Relaxed structures: Hf3CoGa3

Films of Hf3CoGa3 were cut with (001) or (100) faces. Each has the bulk's composition, and bare surfaces. Indices refer to the conventional cell of the ordered crystal (C2/m). The in-plane lattice was held at the bulk's, and all atoms relaxed.

Hf3CoGa3 (C2/m), relaxed in PBEsol:
{"group": "C2/m", "cell": {"a": 9.839, "b": 3.879, "c": 13.069, "beta": 109.02}, "sites": [["Co", "4i", 0.2388, 0.5, 0.3831], ["Ga", "4i", 0.0184, 0.5, 0.2302], ["Ga", "4i", 0.1165, 0.5, 0.0766], ["Ga", "4i", 0.142, 0.5, 0.5361], ["Hf", "4i", 0.018, 0, 0.3771], ["Hf", "4i", 0.1081, 0, 0.9253], ["Hf", "4i", 0.237, 0, 0.2369]]}

Hf3CoGa3 (C2/m), relaxed in r2SCAN+rVV10:
{"group": "C2/m", "cell": {"a": 9.856, "b": 3.901, "c": 13.074, "beta": 109.1}, "sites": [["Co", "4i", 0.2403, 0.5, 0.3842], ["Ga", "4i", 0.0199, 0.5, 0.2308], ["Ga", "4i", 0.1165, 0.5, 0.0767], ["Ga", "4i", 0.1422, 0.5, 0.5367], ["Hf", "4i", 0.0189, 0, 0.3774], ["Hf", "4i", 0.1076, 0, 0.9251], ["Hf", "4i", 0.2374, 0, 0.2364]]}

The (001) surface of Hf3CoGa3 (C2/m), 12.4 Å film, relaxed in r2SCAN:
14
Lattice="3.9173 0 0 -1.9587 4.9414 0 0 0 23.51" pbc="T T F"
Ga 0 4.288 6.319
Hf 0 1.442 6.623
Ga 1.959 0.791 8.419
Hf 1.959 3.621 8.47
Hf 0 1.441 10.24
Co 0 4.189 10.274
Ga 1.959 3.422 11.304
Ga 1.959 0.855 12.206
Co 0 0.088 13.236
Hf 0 2.837 13.27
Hf 1.959 0.656 15.04
Ga 1.959 3.486 15.091
Hf 0 2.835 16.887
Ga 1.959 4.931 17.191

The (001) surface of Hf3CoGa3 (C2/m), 12.4 Å film, relaxed in PBEsol:
14
Lattice="3.8794 0 0 -1.9397 4.9193 0 0 0 23.51" pbc="T T F"
Ga 0 4.301 6.327
Hf 0 1.489 6.659
Ga 1.94 0.802 8.434
Hf 1.94 3.607 8.48
Hf 0 1.441 10.239
Co 0 4.188 10.275
Ga 1.94 3.404 11.312
Ga 1.94 0.855 12.198
Co 0 0.07 13.235
Hf 0 2.817 13.27
Hf 1.94 0.651 15.03
Ga 1.94 3.457 15.076
Hf 0 2.769 16.851
Ga 1.94 4.877 17.183

The (001) surface of Hf3CoGa3 (C2/m), 12.4 Å film, relaxed in r2SCAN+rVV10:
14
Lattice="3.9015 0 0 -1.9507 4.9279 0 0 0 23.51" pbc="T T F"
Ga 0 4.277 6.329
Hf 0 1.444 6.631
Ga 1.951 0.789 8.426
Hf 1.951 3.608 8.478
Hf 0 1.434 10.244
Co 0 4.183 10.281
Ga 1.951 3.408 11.305
Ga 1.951 0.858 12.205
Co 0 0.082 13.229
Hf 0 2.832 13.266
Hf 1.951 0.657 15.032
Ga 1.951 3.477 15.084
Hf 0 2.822 16.879
Ga 1.951 4.917 17.181

The (100) surface of Hf3CoGa3 (C2/m), 9.3 Å film, relaxed in r2SCAN:
28
Lattice="13.1166 0 0 0 3.9173 0 0 0 22.0937" pbc="T T F"
Hf 4.243 1.959 6.709
Co 5.99 0 6.832
Ga 2.309 0 7.436
Ga 8.322 0 7.507
Hf 0.419 1.959 7.734
Ga 11.772 0 8.579
Ga 4.567 0 8.704
Hf 6.565 1.959 8.67
Hf 9.834 1.959 9.023
Ga 1.003 0 9.71
Hf 2.928 1.959 9.752
Ga 8.153 0 10.166
Co 10.574 0 10.782
Hf 12.399 1.959 10.761
Hf 5.544 0 11.333
Co 7.368 1.959 11.312
Ga 9.789 1.959 11.928
Hf 1.898 0 12.342
Ga 3.823 1.959 12.384
Hf 8.109 0 13.071
Hf 11.378 0 13.424
Ga 0.258 1.959 13.39
Ga 6.17 1.959 13.514
Hf 4.407 0 14.36
Ga 9.62 1.959 14.586
Ga 2.517 1.959 14.658
Co 11.953 1.959 15.261
Hf 0.583 0 15.385

The (100) surface of Hf3CoGa3 (C2/m), 9.3 Å film, relaxed in PBEsol:
28
Lattice="13.0693 0 0 0 3.8794 0 0 0 22.0937" pbc="T T F"
Hf 4.259 1.94 6.736
Co 5.991 0 6.878
Ga 2.323 0 7.451
Ga 8.322 0 7.497
Hf 0.43 1.94 7.741
Ga 11.728 0 8.571
Ga 4.559 0 8.741
Hf 6.551 1.94 8.696
Hf 9.803 1.94 9.034
Ga 1.002 0 9.711
Hf 2.919 1.94 9.768
Ga 8.129 0 10.169
Co 10.543 0 10.769
Hf 12.36 1.94 10.75
Hf 5.518 0 11.344
Co 7.335 1.94 11.325
Ga 9.749 1.94 11.925
Hf 1.89 0 12.326
Ga 3.807 1.94 12.382
Hf 8.075 0 13.06
Hf 11.326 0 13.397
Ga 0.249 1.94 13.353
Ga 6.15 1.94 13.523
Hf 4.379 0 14.353
Ga 2.486 1.94 14.643
Ga 9.556 1.94 14.596
Co 11.887 1.94 15.216
Hf 0.549 0 15.357

The (100) surface of Hf3CoGa3 (C2/m), 9.3 Å film, relaxed in r2SCAN+rVV10:
28
Lattice="13.0747 0 0 0 3.9015 0 0 0 22.0937" pbc="T T F"
Hf 4.231 1.951 6.713
Co 5.976 0 6.837
Ga 2.306 0 7.449
Ga 8.303 0 7.51
Hf 0.416 1.951 7.735
Ga 11.734 0 8.588
Ga 4.556 0 8.709
Hf 6.544 1.951 8.676
Hf 9.803 1.951 9.03
Ga 1 0 9.712
Hf 2.921 1.951 9.757
Ga 8.126 0 10.165
Co 10.54 0 10.783
Hf 12.364 1.951 10.765
Hf 5.521 0 11.329
Co 7.345 1.951 11.31
Ga 9.759 1.951 11.929
Hf 1.889 0 12.337
Ga 3.811 1.951 12.381
Hf 8.082 0 13.063
Hf 11.341 0 13.417
Ga 0.255 1.951 13.385
Ga 6.151 1.951 13.506
Hf 4.395 0 14.358
Ga 2.505 1.951 14.645
Ga 9.582 1.951 14.584
Co 11.909 1.951 15.256
Hf 0.58 0 15.381
